Relaxed structures: Sc2O3

In Sc2O3, a fraction x of the Sc atoms was replaced by Ga. Every composition used one cell of 10 atoms with 4 of these sites, and the atoms and the lattice relaxed.

Sc2O3 (R-3c), relaxed in r2SCAN+rVV10 (VASP):
{"group": "R-3c", "cell": {"a": 5.34, "c": 14.221}, "sites": [["O", "18e", 0, 0.299, 0.25], ["Sc", "12c", 0, 0, 0.1441]]}

Sc3GaO6 (R3), relaxed in PBEsol (VASP):
{"group": "R3", "cell": {"a": 5.245, "c": 13.986}, "sites": [["Ga", "3a", 0, 0, 0.3537], ["O", "9b", 0.0371, 0.3512, 0.4163], ["O", "9b", 0.0426, 0.6729, 0.9186], ["Sc", "3a", 0, 0, 0.1419], ["Sc", "3a", 0, 0, 0.6433], ["Sc", "3a", 0, 0, 0.8565]]}

Sc3GaO6 (R3), relaxed in AM05 (SIESTA):
{"group": "R3", "cell": {"a": 5.259, "c": 13.985}, "sites": [["Ga", "3a", 0, 0, 0.3543], ["O", "9b", 0.0376, 0.3539, 0.4164], ["O", "9b", 0.0418, 0.6721, 0.9182], ["Sc", "3a", 0, 0, 0.1418], ["Sc", "3a", 0, 0, 0.6429], ["Sc", "3a", 0, 0, 0.857]]}

ScGaO3 (R3c), relaxed in r2SCAN+rVV10 (VASP):
{"group": "R3c", "cell": {"a": 5.174, "c": 13.721}, "sites": [["Ga", "6a", 0, 0, 0.1457], ["O", "18b", 0.0208, 0.3808, 0.915], ["Sc", "6a", 0, 0, 0.3593]]}

ScGa3O6 (R3), relaxed in PBEsol (VASP):
{"group": "R3", "cell": {"a": 5.084, "c": 13.668}, "sites": [["Ga", "3a", 0, 0, 0.1463], ["Ga", "3a", 0, 0, 0.6428], ["Ga", "3a", 0, 0, 0.8536], ["O", "9b", 0.0026, 0.6924, 0.2482], ["O", "9b", 0.0192, 0.3051, 0.7512], ["Sc", "3a", 0, 0, 0.3591]]}

ScGa3O6 (R3), relaxed in AM05 (SIESTA):
{"group": "R3", "cell": {"a": 5.112, "c": 13.691}, "sites": [["Ga", "3a", 0, 0, 0.1461], ["Ga", "3a", 0, 0, 0.3578], ["Ga", "3a", 0, 0, 0.8542], ["O", "9b", 0.0276, 0.6686, 0.4182], ["O", "9b", 0.0468, 0.3629, 0.9157], ["Sc", "3a", 0, 0, 0.6403]]}

Ga2O3 (R-3c), relaxed in AM05 (SIESTA):
{"group": "R-3c", "cell": {"a": 5.04, "c": 13.483}, "sites": [["Ga", "12c", 0, 0, 0.1435], ["O", "18e", 0, 0.3012, 0.75]]}
